Relaxed structures: KCu3MnS4

Biaxial strain was applied to KCu3MnS4 in the (001) plane. Positive strain is tensile. Indices refer to the conventional cell of the ordered crystal (P-43m). The atoms and the rest of the lattice relaxed, so that the only stress is the imposed one.

KCu3MnS4 (P-43m), -0.75% biaxial strain in the (001) plane, spin-polarized, relaxed in PBEsol (GPAW):
{"group": "P-42m", "cell": {"a": 5.641, "c": 5.757}, "sites": [["Cu", "1c", 0, 0, 0.5], ["Cu", "2e", 0, 0.5, 0], ["K", "1b", 0.5, 0.5, 0.5], ["Mn", "1a", 0, 0, 0], ["S", "4n", 0.2188, 0.2188, 0.2201]]}

KCu3MnS4 (P-43m), +0.75% biaxial strain in the (001) plane, spin-polarized, relaxed in PBEsol (GPAW):
{"group": "P-42m", "cell": {"a": 5.726, "c": 5.615}, "sites": [["Cu", "1c", 0, 0, 0.5], ["Cu", "2e", 0, 0.5, 0], ["K", "1b", 0.5, 0.5, 0.5], ["Mn", "1a", 0, 0, 0], ["S", "4n", 0.2194, 0.2194, 0.2182]]}

KCu3MnS4 (P-43m), +1.5% biaxial strain in the (001) plane, spin-polarized, relaxed in PBEsol (GPAW):
{"group": "P-42m", "cell": {"a": 5.769, "c": 5.552}, "sites": [["Cu", "1c", 0, 0, 0.5], ["Cu", "2e", 0, 0.5, 0], ["K", "1b", 0.5, 0.5, 0.5], ["Mn", "1a", 0, 0, 0], ["S", "4n", 0.2195, 0.2195, 0.2173]]}

KCu3MnS4 (P-43m), +1.5% biaxial strain in the (001) plane, other dimensions held, spin-polarized, relaxed in PBEsol (GPAW):
{"group": "P-42m", "cell": {"a": 5.769, "c": 5.684}, "sites": [["Cu", "1c", 0, 0, 0.5], ["Cu", "2e", 0, 0.5, 0], ["K", "1b", 0.5, 0.5, 0.5], ["Mn", "1a", 0, 0, 0], ["S", "4n", 0.2182, 0.2182, 0.2172]]}
